Crystal record: Ga6P5As (R3)

The starting structure is that of GaP (P6_3mc), with 1/6 of the P replaced by As in one ordered arrangement.

Structure relaxed by PBE in the program VASP. Also run on that structure: the hybrid HSE06@PBE (GPAW) and r2SCAN (VASP). Relaxed separately: the machine-learned potential SevenNet-0.

Computing times, on virtual CPUs of a shared server
Method | k-points | One run
PBE (VASP) | 5×5×5 | not given
r2SCAN (VASP) | 5×5×5 | not given
HSE06@PBE (GPAW) | 3×3×3 | 1.7 min on 2 CPUs
SevenNet-0 | n/a | under 1 s on 1 CPU
One run is the wall time to compute the 12-atom cell from scratch, at fixed geometry with those k-points, plus any analysis of its bands, orbitals and charges, which differs between methods.

The formation energy's elemental references include orthorhombic P.

Property | Method and value
Band gap (eV) | PBE gives 1.15, HSE06@PBE gives 1.87, r2SCAN gives 1.51
Formation energy (eV/atom) | PBE gives −0.397, SevenNet-0 gives −0.415
Volume per atom (Å³) | PBE gives 21.28, SevenNet-0 gives 21.30
Bulk modulus (GPa) | SevenNet-0 gives 72
Harmonic-mean electron mass (m_e) | PBE gives 0.170
Harmonic-mean hole mass (m_e) | PBE gives 0.21

In PBE the gap is direct; the conduction edge is mainly Ga s and P s.

At 0 K, SevenNet-0 finds no imaginary vibration at the zone centre.

The crystal is trigonal (R3). Its primitive cell in POSCAR format:
Ga6P5As
1.0
3.3838 -1.9536 -6.4389
-3.3838 -1.9536 -6.4389
0 3.9072 -6.4389
P Ga As
5 6 1
Direct
0.9557 0.2934 0.6251
0.6251 0.9557 0.2934
0.7922 0.7922 0.7922
0.2934 0.6251 0.9557
0.4568 0.4568 0.4568
0.8243 0.1693 0.509
0.9973 0.9973 0.9973
0.509 0.8243 0.1693
0.668 0.668 0.668
0.1693 0.509 0.8243
0.3321 0.3321 0.3321
0.1249 0.1249 0.1249